Relaxed structures: NbRhSb

In NbRhSb, a fraction x of the Sb atoms was replaced by Bi. Every composition used one cell of 12 atoms with 4 of these sites, and the atoms and the lattice relaxed.

NbRhSb (F-43m), spin-polarized, relaxed in AM05 (VASP) (doubtful):
{"group": "F-43m", "cell": {"a": 6.141}, "sites": [["Nb", "4a", 0, 0, 0], ["Rh", "4c", 0.25, 0.25, 0.25], ["Sb", "4b", 0, 0, 0.5]]}

NbRhSb (F-43m), spin-polarized, relaxed in r2SCAN-L (VASP):
{"group": "F-43m", "cell": {"a": 6.215}, "sites": [["Nb", "4a", 0, 0, 0], ["Rh", "4c", 0.25, 0.25, 0.25], ["Sb", "4b", 0, 0, 0.5]]}

NbRhSb (F-43m), spin-polarized, relaxed in HISS (our DFT code):
{"group": "F-43m", "cell": {"a": 6.14}, "sites": [["Nb", "4a", 0, 0, 0], ["Rh", "4c", 0.25, 0.25, 0.25], ["Sb", "4b", 0, 0, 0.5]]}

NbRhSb (F-43m), spin-polarized, relaxed in HSE06 (our DFT code):
{"group": "F-43m", "cell": {"a": 6.156}, "sites": [["Nb", "4a", 0, 0, 0], ["Rh", "4c", 0.25, 0.25, 0.25], ["Sb", "4b", 0, 0, 0.5]]}

Nb4Rh4BiSb3 (P-43m), spin-polarized, relaxed in PBEsol (our DFT code):
{"group": "P-43m", "cell": {"a": 6.176}, "sites": [["Bi", "1b", 0.5, 0.5, 0.5], ["Nb", "1a", 0, 0, 0], ["Nb", "3c", 0, 0.5, 0.5], ["Rh", "4e", 0.2414, 0.2414, 0.2414], ["Sb", "3d", 0, 0, 0.5]]}

Nb4Rh4BiSb3 (P-43m), spin-polarized, relaxed in HSE06 (our DFT code):
{"group": "P-43m", "cell": {"a": 6.194}, "sites": [["Bi", "1b", 0.5, 0.5, 0.5], ["Nb", "1a", 0, 0, 0], ["Nb", "3c", 0, 0.5, 0.5], ["Rh", "4e", 0.2376, 0.2376, 0.2376], ["Sb", "3d", 0, 0, 0.5]]}

Nb2Rh2BiSb (P-4m2), spin-polarized, relaxed in r2SCAN (our DFT code):
{"group": "P-4m2", "cell": {"a": 4.414, "c": 6.28}, "sites": [["Bi", "1d", 0, 0, 0.5], ["Nb", "1a", 0, 0, 0], ["Nb", "1c", 0.5, 0.5, 0.5], ["Rh", "2g", 0, 0.5, 0.7696], ["Sb", "1b", 0.5, 0.5, 0]]}

Nb2Rh2BiSb (P-4m2), spin-polarized, relaxed in PBEsol (our DFT code):
{"group": "P-4m2", "cell": {"a": 4.379, "c": 6.234}, "sites": [["Bi", "1d", 0, 0, 0.5], ["Nb", "1a", 0, 0, 0], ["Nb", "1c", 0.5, 0.5, 0.5], ["Rh", "2g", 0, 0.5, 0.7662], ["Sb", "1b", 0.5, 0.5, 0]]}

Nb2Rh2BiSb (P-4m2), spin-polarized, relaxed in AM05 (VASP) (doubtful):
{"group": "P-4m2", "cell": {"a": 4.372, "c": 6.238}, "sites": [["Bi", "1d", 0, 0, 0.5], ["Nb", "1a", 0, 0, 0], ["Nb", "1c", 0.5, 0.5, 0.5], ["Rh", "2g", 0, 0.5, 0.7644], ["Sb", "1b", 0.5, 0.5, 0]]}

Nb2Rh2BiSb (P-4m2), spin-polarized, relaxed in r2SCAN-L (VASP) (doubtful):
{"group": "P-4m2", "cell": {"a": 4.408, "c": 6.34}, "sites": [["Bi", "1d", 0, 0, 0.5], ["Nb", "1a", 0, 0, 0], ["Nb", "1c", 0.5, 0.5, 0.5], ["Rh", "2g", 0, 0.5, 0.7673], ["Sb", "1b", 0.5, 0.5, 0]]}

Nb2Rh2BiSb (P-4m2), spin-polarized, relaxed in HISS (our DFT code):
{"group": "P-4m2", "cell": {"a": 4.416, "c": 6.17}, "sites": [["Bi", "1d", 0, 0, 0.5], ["Nb", "1a", 0, 0, 0], ["Nb", "1c", 0.5, 0.5, 0.5], ["Rh", "2g", 0, 0.5, 0.7724], ["Sb", "1b", 0.5, 0.5, 0]]}

Nb2Rh2BiSb (P-4m2), spin-polarized, relaxed in HSE06 (our DFT code):
{"group": "P-4m2", "cell": {"a": 4.402, "c": 6.217}, "sites": [["Bi", "1d", 0, 0, 0.5], ["Nb", "1a", 0, 0, 0], ["Nb", "1c", 0.5, 0.5, 0.5], ["Rh", "2g", 0, 0.5, 0.7725], ["Sb", "1b", 0.5, 0.5, 0]]}

Nb4Rh4Bi3Sb (P-43m), spin-polarized, relaxed in PBEsol (our DFT code):
{"group": "P-43m", "cell": {"a": 6.236}, "sites": [["Bi", "3c", 0, 0.5, 0.5], ["Nb", "1b", 0.5, 0.5, 0.5], ["Nb", "3d", 0, 0, 0.5], ["Rh", "4e", 0.242, 0.242, 0.758], ["Sb", "1a", 0, 0, 0]]}

Nb4Rh4Bi3Sb (P-43m), spin-polarized, relaxed in HSE06 (our DFT code):
{"group": "P-43m", "cell": {"a": 6.256}, "sites": [["Bi", "3c", 0, 0.5, 0.5], ["Nb", "1b", 0.5, 0.5, 0.5], ["Nb", "3d", 0, 0, 0.5], ["Rh", "4e", 0.2363, 0.2363, 0.7637], ["Sb", "1a", 0, 0, 0]]}

NbRhBi (F-43m), spin-polarized, relaxed in r2SCAN (our DFT code):
{"group": "F-43m", "cell": {"a": 6.31}, "sites": [["Bi", "4b", 0, 0, 0.5], ["Nb", "4a", 0, 0, 0], ["Rh", "4c", 0.25, 0.25, 0.25]]}

NbRhBi (F-43m), spin-polarized, relaxed in PBEsol (our DFT code):
{"group": "F-43m", "cell": {"a": 6.263}, "sites": [["Bi", "4b", 0, 0, 0.5], ["Nb", "4a", 0, 0, 0], ["Rh", "4c", 0.25, 0.25, 0.25]]}

NbRhBi (F-43m), spin-polarized, relaxed in AM05 (VASP) (doubtful):
{"group": "F-43m", "cell": {"a": 6.258}, "sites": [["Bi", "4b", 0, 0, 0.5], ["Nb", "4a", 0, 0, 0], ["Rh", "4c", 0.25, 0.25, 0.25]]}

NbRhBi (F-43m), spin-polarized, relaxed in HISS (our DFT code):
{"group": "F-43m", "cell": {"a": 6.259}, "sites": [["Bi", "4b", 0, 0, 0.5], ["Nb", "4a", 0, 0, 0], ["Rh", "4c", 0.25, 0.25, 0.25]]}

NbRhBi (F-43m), spin-polarized, relaxed in HSE06 (our DFT code):
{"group": "F-43m", "cell": {"a": 6.272}, "sites": [["Bi", "4b", 0, 0, 0.5], ["Nb", "4a", 0, 0, 0], ["Rh", "4c", 0.25, 0.25, 0.25]]}
